Relaxed structures: InTe

In strained InTe, one Te atom in 16 was replaced by P, Se or Br. All runs used one cell of 32 atoms, in which the atoms and the lattice normal to the strained plane relaxed.

P substituting for Te in InTe (I4/mcm), under +1% of biaxial strain in the (001) plane, 1 in 16, relaxed in PBEsol:
{"group": "Imm2", "cell": {"a": 11.901, "b": 13.892, "c": 11.901}, "sites": [["In", "4d", 0, 0.1181, 0.5174], ["In", "4d", 0, 0.1244, 0.0022], ["In", "4d", 0, 0.3741, 0.4958], ["In", "4d", 0, 0.3745, 0.0034], ["In", "8e", 0.2214, 0.1169, 0.742], ["In", "8e", 0.2423, 0.1274, 0.25], ["P", "2a", 0, 0, 0.6841], ["Te", "2a", 0, 0, 0.319], ["Te", "2b", 0, 0.5, 0.311], ["Te", "2b", 0, 0.5, 0.6827], ["Te", "4c", 0.1874, 0.5, 0.9957], ["Te", "4c", 0.1887, 0, 0.9995], ["Te", "4d", 0, 0.2491, 0.1889], ["Te", "4d", 0, 0.2495, 0.8139], ["Te", "8e", 0.1866, 0.2474, 0.5005]]}

Se substituting for Te in InTe (I4/mcm), under +1% of biaxial strain in the (001) plane, 1 in 16, relaxed in PBEsol:
{"group": "Imm2", "cell": {"a": 11.901, "b": 13.937, "c": 11.901}, "sites": [["In", "4d", 0, 0.1224, 0.5043], ["In", "4d", 0, 0.125, 0.0009], ["In", "4d", 0, 0.3745, 0.9991], ["In", "4d", 0, 0.3746, 0.4999], ["In", "8e", 0.2468, 0.1227, 0.7497], ["In", "8e", 0.2494, 0.1255, 0.2506], ["Se", "2a", 0, 0, 0.673], ["Te", "2a", 0, 0, 0.314], ["Te", "2b", 0, 0.5, 0.313], ["Te", "2b", 0, 0.5, 0.6869], ["Te", "4c", 0.1868, 0.5, 0.9982], ["Te", "4c", 0.1873, 0, 0.0013], ["Te", "4d", 0, 0.2484, 0.8121], ["Te", "4d", 0, 0.2509, 0.1874], ["Te", "8e", 0.1863, 0.2486, 0.5013]]}

Br substituting for Te in InTe (I4/mcm), under +1% of biaxial strain in the (001) plane, 1 in 16, relaxed in PBEsol:
{"group": "Imm2", "cell": {"a": 11.901, "b": 14.048, "c": 11.901}, "sites": [["Br", "2a", 0, 0, 0.6598], ["In", "4d", 0, 0.1251, 0.0004], ["In", "4d", 0, 0.1303, 0.4823], ["In", "4d", 0, 0.3749, 0.9994], ["In", "4d", 0, 0.3752, 0.5047], ["In", "8e", 0.2415, 0.3736, 0.2572], ["In", "8e", 0.2453, 0.3757, 0.7518], ["Te", "2a", 0, 0, 0.3032], ["Te", "2b", 0, 0.5, 0.3155], ["Te", "2b", 0, 0.5, 0.6918], ["Te", "4c", 0.1867, 0.5, 0.0018], ["Te", "4c", 0.1879, 0, 0.002], ["Te", "4d", 0, 0.2498, 0.8126], ["Te", "4d", 0, 0.2508, 0.1881], ["Te", "8e", 0.189, 0.2504, 0.5028]]}
